Relaxed structures: MgSiO3

The outermost plane of O on both faces of a (001) film of MgSiO3 was replaced by S or Se. The film has 30 atoms in its cell. They relaxed, at the in-plane lattice that an earlier step gave it.

A (001) film of MgSiO3, about 7 Å thick, relaxed in PBE (VASP):
30
Lattice="4.978 0 0 0 6.9759 0 0 0 19.7194" pbc="T T F"
O 0.996 3.576 6.587
O 0.996 6.888 6.587
O 2.727 1.744 6.844
Mg 4.896 1.744 7.048
Mg 4.959 5.232 7.273
Si 2.347 0.133 7.535
Si 2.347 3.355 7.535
O 2.8 5.232 7.613
O 3.984 0.313 8.335
O 3.984 3.175 8.335
O 1.537 0.383 9.03
O 1.537 3.105 9.03
O 0.257 5.232 9.347
Mg 2.282 5.232 9.718
Si 0 0 9.86
Si 0 3.488 9.86
Mg 2.696 1.744 10.001
O 4.721 1.744 10.372
O 3.441 3.871 10.69
O 3.441 6.593 10.69
O 0.994 3.801 11.385
O 0.994 6.663 11.385
O 2.178 1.744 12.106
Si 2.631 3.621 12.184
Si 2.631 6.843 12.184
Mg 0.019 1.744 12.446
Mg 0.082 5.232 12.672
O 2.251 5.232 12.876
O 3.982 0.088 13.133
O 3.982 3.4 13.133

A (001) film of MgSiO3, about 7 Å thick, with S for the outermost O, relaxed in PBE (VASP):
30
Lattice="4.978 0 0 0 6.9759 0 0 0 19.5458" pbc="T T F"
S 1.008 3.614 5.836
S 1.008 6.85 5.836
O 2.748 1.744 6.915
Mg 4.79 1.744 6.895
Mg 4.779 5.232 7.279
Si 2.394 0.105 7.45
Si 2.394 3.383 7.45
O 2.729 5.232 7.672
O 4.034 0.247 8.243
O 4.034 3.241 8.243
O 1.531 0.356 8.903
O 1.531 3.132 8.903
O 0.253 5.232 9.32
Mg 2.274 5.232 9.695
Si 0 0 9.773
Si 0 3.488 9.773
Mg 2.704 1.744 9.851
O 4.725 1.744 10.226
O 3.447 3.844 10.643
O 3.447 6.62 10.643
O 0.944 3.735 11.303
O 0.944 6.729 11.303
O 2.249 1.744 11.874
Si 2.584 3.593 12.096
Si 2.584 6.871 12.096
Mg 0.199 1.744 12.267
O 2.23 5.232 12.631
Mg 0.188 5.232 12.65
S 3.97 0.126 13.71
S 3.97 3.362 13.71

A (001) film of MgSiO3, about 7 Å thick, with Se for the outermost O, relaxed in PBE (VASP):
30
Lattice="4.978 0 0 0 6.9759 0 0 0 19.5458" pbc="T T F"
Se 1.323 0.06 5.555
Se 1.323 3.428 5.555
Mg 0.183 5.232 6.996
Mg 4.969 1.744 7.193
Si 2.497 0.017 7.5
O 2.974 1.744 7.454
Si 2.497 3.471 7.5
O 2.171 5.232 7.757
O 4.139 3.757 8.099
O 4.139 6.706 8.099
O 1.528 0.314 8.919
O 1.528 3.174 8.919
O 4.601 1.744 9.645
Si 0 0 9.773
Mg 2.618 1.744 9.795
Si 0 3.488 9.773
Mg 2.36 5.232 9.751
O 0.377 5.232 9.901
O 3.45 3.801 10.627
O 3.45 6.662 10.627
O 0.839 0.27 11.447
O 0.839 3.218 11.447
O 2.807 1.744 11.789
Si 2.481 3.505 12.046
Si 2.481 6.959 12.046
O 2.004 5.232 12.091
Mg 0.009 5.232 12.352
Mg 4.795 1.744 12.55
Se 3.655 3.548 13.991
Se 3.655 6.916 13.991
